Relaxed structures: In3P2Sb

Hydrostatic pressure was applied to In3P2Sb. The atoms and the lattice relaxed at each pressure.

In3P2Sb (I4/mmm), unstable to distortion according to a learned potential, relaxed in PBEsol (our DFT code):
{"group": "I4/mmm", "cell": {"a": 4.031, "c": 16.878}, "sites": [["In", "2a", 0, 0, 0], ["In", "4e", 0, 0, 0.3236], ["P", "4e", 0, 0, 0.1662], ["Sb", "2b", 0, 0, 0.5]]}

In3P2Sb (I4/mmm), unstable to distortion according to a learned potential, relaxed in optB86b-vdW (VASP):
{"group": "I4/mmm", "cell": {"a": 4.073, "c": 17.048}, "sites": [["In", "2a", 0, 0, 0], ["In", "4e", 0, 0, 0.3236], ["P", "4e", 0, 0, 0.1664], ["Sb", "2b", 0, 0, 0.5]]}

In3P2Sb (I4/mmm), unstable to distortion according to a learned potential, relaxed in r2SCAN-L (VASP):
{"group": "I4/mmm", "cell": {"a": 4.072, "c": 17.082}, "sites": [["In", "2a", 0, 0, 0], ["In", "4e", 0, 0, 0.3235], ["P", "4e", 0, 0, 0.1675], ["Sb", "2b", 0, 0, 0.5]]}

In3P2Sb (I4/mmm), unstable to distortion according to a learned potential, relaxed in r2SCAN+SOC (our DFT code):
{"group": "I4/mmm", "cell": {"a": 4.059, "c": 17.035}, "sites": [["In", "2a", 0, 0, 0], ["In", "4e", 0, 0, 0.3237], ["P", "4e", 0, 0, 0.1674], ["Sb", "2b", 0, 0, 0.5]]}

In3P2Sb (I4/mmm), unstable to distortion according to a learned potential, relaxed in HSE06 (our DFT code):
{"group": "I4/mmm", "cell": {"a": 4.041, "c": 17.026}, "sites": [["In", "2a", 0, 0, 0], ["In", "4e", 0, 0, 0.3232], ["P", "4e", 0, 0, 0.1671], ["Sb", "2b", 0, 0, 0.5]]}

In3P2Sb (I4/mmm), unstable to distortion according to a learned potential, relaxed in HISS (our DFT code):
{"group": "I4/mmm", "cell": {"a": 4.023, "c": 16.946}, "sites": [["In", "2a", 0, 0, 0], ["In", "4e", 0, 0, 0.3231], ["P", "4e", 0, 0, 0.1675], ["Sb", "2b", 0, 0, 0.5]]}

In3P2Sb (I4/mmm), unstable to distortion according to a learned potential, relaxed in vdW-DF2 (SIESTA):
{"group": "I4/mmm", "cell": {"a": 4.309, "c": 18.024}, "sites": [["In", "2a", 0, 0, 0], ["In", "4e", 0, 0, 0.3233], ["P", "4e", 0, 0, 0.1687], ["Sb", "2b", 0, 0, 0.5]]}

In3P2Sb (I4/mmm), at 1 GPa, relaxed in r2SCAN (our DFT code):
{"group": "I4/mmm", "cell": {"a": 4.041, "c": 16.956}, "sites": [["In", "2a", 0, 0, 0], ["In", "4e", 0, 0, 0.3238], ["P", "4e", 0, 0, 0.1673], ["Sb", "2b", 0, 0, 0.5]]}

In3P2Sb (I4/mmm), at 1 GPa, relaxed in PBEsol (our DFT code):
{"group": "I4/mmm", "cell": {"a": 4.013, "c": 16.804}, "sites": [["In", "2a", 0, 0, 0], ["In", "4e", 0, 0, 0.3237], ["P", "4e", 0, 0, 0.1661], ["Sb", "2b", 0, 0, 0.5]]}

In3P2Sb (I4/mmm), at 1 GPa, relaxed in r2SCAN-L (VASP):
{"group": "I4/mmm", "cell": {"a": 4.053, "c": 17.002}, "sites": [["In", "2a", 0, 0, 0], ["In", "4e", 0, 0, 0.3237], ["P", "4e", 0, 0, 0.1673], ["Sb", "2b", 0, 0, 0.5]]}

In3P2Sb (I4/mmm), at 1 GPa, relaxed in r2SCAN+SOC (our DFT code):
{"group": "I4/mmm", "cell": {"a": 4.04, "c": 16.959}, "sites": [["In", "2a", 0, 0, 0], ["In", "4e", 0, 0, 0.3238], ["P", "4e", 0, 0, 0.1673], ["Sb", "2b", 0, 0, 0.5]]}

In3P2Sb (I4/mmm), at 1 GPa, relaxed in HSE06 (our DFT code):
{"group": "I4/mmm", "cell": {"a": 4.023, "c": 16.948}, "sites": [["In", "2a", 0, 0, 0], ["In", "4e", 0, 0, 0.3233], ["P", "4e", 0, 0, 0.1668], ["Sb", "2b", 0, 0, 0.5]]}

In3P2Sb (I4/mmm), at 1 GPa, relaxed in HISS (our DFT code):
{"group": "I4/mmm", "cell": {"a": 4.005, "c": 16.88}, "sites": [["In", "2a", 0, 0, 0], ["In", "4e", 0, 0, 0.3233], ["P", "4e", 0, 0, 0.1673], ["Sb", "2b", 0, 0, 0.5]]}

In3P2Sb (I4/mmm), at 1 GPa, relaxed in vdW-DF2 (SIESTA):
{"group": "I4/mmm", "cell": {"a": 4.274, "c": 17.878}, "sites": [["In", "2a", 0, 0, 0], ["In", "4e", 0, 0, 0.3235], ["P", "4e", 0, 0, 0.1683], ["Sb", "2b", 0, 0, 0.5]]}

In3P2Sb (I4/mmm), at 2 GPa, relaxed in r2SCAN (our DFT code):
{"group": "I4/mmm", "cell": {"a": 4.023, "c": 16.885}, "sites": [["In", "2a", 0, 0, 0], ["In", "4e", 0, 0, 0.3239], ["P", "4e", 0, 0, 0.1671], ["Sb", "2b", 0, 0, 0.5]]}

In3P2Sb (I4/mmm), at 2 GPa, relaxed in PBEsol (our DFT code):
{"group": "I4/mmm", "cell": {"a": 3.995, "c": 16.735}, "sites": [["In", "2a", 0, 0, 0], ["In", "4e", 0, 0, 0.3238], ["P", "4e", 0, 0, 0.166], ["Sb", "2b", 0, 0, 0.5]]}

In3P2Sb (I4/mmm), at 2 GPa, relaxed in r2SCAN-L (VASP):
{"group": "I4/mmm", "cell": {"a": 4.035, "c": 16.928}, "sites": [["In", "2a", 0, 0, 0], ["In", "4e", 0, 0, 0.3238], ["P", "4e", 0, 0, 0.1672], ["Sb", "2b", 0, 0, 0.5]]}

In3P2Sb (I4/mmm), at 2 GPa, relaxed in r2SCAN+SOC (our DFT code):
{"group": "I4/mmm", "cell": {"a": 4.022, "c": 16.887}, "sites": [["In", "2a", 0, 0, 0], ["In", "4e", 0, 0, 0.3239], ["P", "4e", 0, 0, 0.1671], ["Sb", "2b", 0, 0, 0.5]]}

In3P2Sb (I4/mmm), at 2 GPa, relaxed in HSE06 (our DFT code):
{"group": "I4/mmm", "cell": {"a": 4.005, "c": 16.879}, "sites": [["In", "2a", 0, 0, 0], ["In", "4e", 0, 0, 0.3234], ["P", "4e", 0, 0, "1/6"], ["Sb", "2b", 0, 0, 0.5]]}

In3P2Sb (I4/mmm), at 2 GPa, relaxed in HISS (our DFT code):
{"group": "I4/mmm", "cell": {"a": 3.989, "c": 16.812}, "sites": [["In", "2a", 0, 0, 0], ["In", "4e", 0, 0, 0.3234], ["P", "4e", 0, 0, 0.1671], ["Sb", "2b", 0, 0, 0.5]]}

In3P2Sb (I4/mmm), at 2 GPa, relaxed in vdW-DF2 (SIESTA):
{"group": "I4/mmm", "cell": {"a": 4.242, "c": 17.749}, "sites": [["In", "2a", 0, 0, 0], ["In", "4e", 0, 0, 0.3237], ["P", "4e", 0, 0, 0.168], ["Sb", "2b", 0, 0, 0.5]]}

In3P2Sb (I4/mmm), at 3 GPa, relaxed in r2SCAN (our DFT code):
{"group": "I4/mmm", "cell": {"a": 4.007, "c": 16.818}, "sites": [["In", "2a", 0, 0, 0], ["In", "4e", 0, 0, 0.324], ["P", "4e", 0, 0, 0.167], ["Sb", "2b", 0, 0, 0.5]]}

In3P2Sb (I4/mmm), at 3 GPa, relaxed in PBEsol (our DFT code):
{"group": "I4/mmm", "cell": {"a": 3.979, "c": 16.671}, "sites": [["In", "2a", 0, 0, 0], ["In", "4e", 0, 0, 0.3238], ["P", "4e", 0, 0, 0.1659], ["Sb", "2b", 0, 0, 0.5]]}

In3P2Sb (I4/mmm), at 3 GPa, relaxed in optB86b-vdW (VASP):
{"group": "I4/mmm", "cell": {"a": 4.016, "c": 16.823}, "sites": [["In", "2a", 0, 0, 0], ["In", "4e", 0, 0, 0.3238], ["P", "4e", 0, 0, 0.166], ["Sb", "2b", 0, 0, 0.5]]}

In3P2Sb (I4/mmm), at 3 GPa, relaxed in r2SCAN-L (VASP):
{"group": "I4/mmm", "cell": {"a": 4.018, "c": 16.858}, "sites": [["In", "2a", 0, 0, 0], ["In", "4e", 0, 0, 0.3239], ["P", "4e", 0, 0, 0.167], ["Sb", "2b", 0, 0, 0.5]]}

In3P2Sb (I4/mmm), at 3 GPa, relaxed in r2SCAN+SOC (our DFT code):
{"group": "I4/mmm", "cell": {"a": 4.006, "c": 16.82}, "sites": [["In", "2a", 0, 0, 0], ["In", "4e", 0, 0, 0.324], ["P", "4e", 0, 0, 0.167], ["Sb", "2b", 0, 0, 0.5]]}

In3P2Sb (I4/mmm), at 3 GPa, relaxed in HSE06 (our DFT code):
{"group": "I4/mmm", "cell": {"a": 3.989, "c": 16.815}, "sites": [["In", "2a", 0, 0, 0], ["In", "4e", 0, 0, 0.3235], ["P", "4e", 0, 0, 0.1665], ["Sb", "2b", 0, 0, 0.5]]}

In3P2Sb (I4/mmm), at 3 GPa, relaxed in HISS (our DFT code):
{"group": "I4/mmm", "cell": {"a": 3.974, "c": 16.749}, "sites": [["In", "2a", 0, 0, 0], ["In", "4e", 0, 0, 0.3235], ["P", "4e", 0, 0, 0.167], ["Sb", "2b", 0, 0, 0.5]]}

In3P2Sb (I4/mmm), at 3 GPa, relaxed in vdW-DF2 (SIESTA):
{"group": "I4/mmm", "cell": {"a": 4.214, "c": 17.637}, "sites": [["In", "2a", 0, 0, 0], ["In", "4e", 0, 0, 0.3238], ["P", "4e", 0, 0, 0.1677], ["Sb", "2b", 0, 0, 0.5]]}
